Crystal record: ZrPd3Ge4 (Pm)

This crystal was built from ZrNi3Ge4 (Pm; itself made from NiGe by substitution) by replacing Ni by Pd.

Structure relaxed by r2SCAN in the program VASP. Relaxed separately: PBEsol (Quantum ESPRESSO) and the machine-learned potential MACE-MPA-0.

Computing times, on virtual CPUs of a shared Intel Xeon server
Method | k-points | One run
r2SCAN (VASP) | 6×9×7 | not given
r2SCAN (GPAW) | 6×9×7 | 8.4 min on 8 CPUs
PBEsol (Quantum ESPRESSO) | 6×9×7 | not given
MACE-MPA-0 | n/a | under 1 s on 1 CPU
One run is the wall time to compute the 8-atom cell from scratch, at fixed geometry with those k-points, plus any analysis of its bands, orbitals and charges, which differs between methods.

The cell's proportions changed by 31% as it relaxed. The density of states is a broadened average over interpolated bands, and can be 20% or more from the value at the Fermi level itself.

The crystal is monoclinic (Pm). Its primitive cell in JSON:
{"lattice_angstrom": [[5.9643, 0.0, 0.0655], [0.0, 3.7824, 0.0], [0.0169, 0.0, 6.2096]], "species": ["Pd", "Pd", "Pd", "Ge", "Ge", "Ge", "Ge", "Zr"], "fractional": [[0.5028, 0.0, 0.6977], [0.4889, 0.5, 0.3025], [0.9988, 0.5, 0.1997], [0.6743, 0.0, 0.0961], [0.3356, 0.5, 0.9239], [0.1997, 0.0, 0.3936], [0.7836, 0.5, 0.5819], [0.0162, 0.0, 0.8046]]}

Property | Method and value
Formation energy (eV/atom) | r2SCAN gives −0.375, PBEsol gives −0.441, MACE-MPA-0 gives −0.432
Volume per atom (Å³) | r2SCAN gives 17.51, PBEsol gives 17.01, MACE-MPA-0 gives 17.60
Bulk modulus (GPa) | MACE-MPA-0 gives 108
Density of states at E_F (states/eV per atom) | r2SCAN gives 0.51, PBEsol gives 0.56

It has no band gap in r2SCAN.

At 0 K, MACE-MPA-0 finds it unstable, with imaginary vibration in a supercell of 64 atoms (down to 33i cm⁻¹).